Computed properties of Au8Zn2In (C2/m)

The starting structure is a calculated one from the Alexandria database (agm003516023).

r2SCAN: meta-GGA DFT (our DFT code), gave the structure
HSE06: hybrid DFT (our DFT code), relaxed for itself
PBEsol: plane-wave DFT (our DFT code), relaxed for itself
MACE-MPA-0: machine-learned potential, relaxed for itself

Computing times, on virtual CPUs of a shared AMD EPYC server
Method | k-points | One run
r2SCAN (our DFT code) | 7×5×7 | 2.4 min on 1 CPU
r2SCAN (GPAW) | 7×5×7 | not given
PBEsol (our DFT code) | 7×5×7 | 1.7 min on 1 CPU
r2SCAN+SOC (our DFT code) | 7×5×7 | 2.9 min on 4 CPUs
HSE06 (our DFT code) | 7×5×7 | 89 s on 12 CPUs
MACE-MPA-0 | n/a | under 1 s on 1 CPU
One run is the wall time to compute the 11-atom cell from scratch, at fixed geometry with those k-points, plus any analysis of its bands, orbitals and charges, which differs between methods.

HSE06 tends to make a metal's bands too wide and its moments too large, so a GGA is often nearer to measurement. The density of states is a broadened average over interpolated bands, and can be 20% or more from the value at the Fermi level itself.

{"space_group": "C2/m (No. 12)", "abc_angstrom": [14.779, 4.056, 6.684], "angles": [90, 108.37, 90], "sites": [["Zn", "4i", 0.2858, 0, 0.3392], ["In", "2a", 0, 0, 0], ["Au", "4i", 0.1034, 0, 0.4627], ["Au", "4i", 0.823, 0, 0.0742], ["Au", "4i", 0.6595, 0, 0.2296], ["Au", "4i", 0.4605, 0, 0.2739]]}

Formation energy (eV/atom): r2SCAN gives −0.149, HSE06 gives −0.167, PBEsol gives −0.150, MACE-MPA-0 gives −0.138
Volume per atom (Å³): r2SCAN gives 17.29, HSE06 gives 17.32, PBEsol gives 16.79, MACE-MPA-0 gives 17.88
Bulk modulus (GPa): MACE-MPA-0 gives 109
Density of states within 0.4 eV of E_F (states/eV per atom): r2SCAN gives 0.27, HSE06 gives 0.23, PBEsol gives 0.27

It has no band gap in r2SCAN. It has none in HSE06 either.

At 0 K, MACE-MPA-0 finds no imaginary vibration in a supercell of 44 atoms.